Relaxed structures: TaNbWMo

The Nb and Ta atoms of TaNbWMo were arranged in different patterns on the sites that they share. All patterns used one cell of 16 atoms with 8 of these sites, and the atoms and the lattice relaxed.

TaNbWMo (P4mm), relaxed in PBEsol (VASP):
{"group": "P4mm", "cell": {"a": 3.202, "c": 6.403}, "sites": [["Mo", "1b", 0.5, 0.5, 0.7506], ["Nb", "1a", 0, 0, 0.5025], ["Ta", "1a", 0, 0, 0.9999], ["W", "1b", 0.5, 0.5, 0.2518]]}

TaNbWMo (Imm2), relaxed in PBEsol (VASP):
{"group": "Imm2", "cell": {"a": 6.406, "b": 6.407, "c": 12.798}, "sites": [["Mo", "8e", 0.25, 0.2493, 0.8753], ["Nb", "2a", 0, 0, 0.0003], ["Nb", "2a", 0, 0, 0.499], ["Nb", "2a", 0, 0, 0.7509], ["Nb", "2b", 0, 0.5, 0.251], ["Ta", "2a", 0, 0, 0.2509], ["Ta", "2b", 0, 0.5, 0.5003], ["Ta", "2b", 0, 0.5, 0.7509], ["Ta", "2b", 0, 0.5, 0.9989], ["W", "8e", 0.25, 0.2493, 0.6253]]}

TaNbWMo (Cmmm), relaxed in r2SCAN (VASP):
{"group": "Cmmm", "cell": {"a": 6.454, "b": 12.887, "c": 3.225}, "sites": [["Mo", "4e", 0.25, 0.25, 0], ["Nb", "4j", 0, 0.1264, 0.5], ["Ta", "4j", 0, 0.3752, 0.5], ["W", "4g", 0.2486, 0, 0]]}

TaNbWMo (Cmmm), relaxed in PBEsol (VASP):
{"group": "Cmmm", "cell": {"a": 6.408, "b": 12.797, "c": 3.203}, "sites": [["Mo", "4f", 0.25, 0.25, 0.5], ["Nb", "4i", 0, 0.1263, 0], ["Ta", "4i", 0, 0.3751, 0], ["W", "4h", 0.2485, 0, 0.5]]}
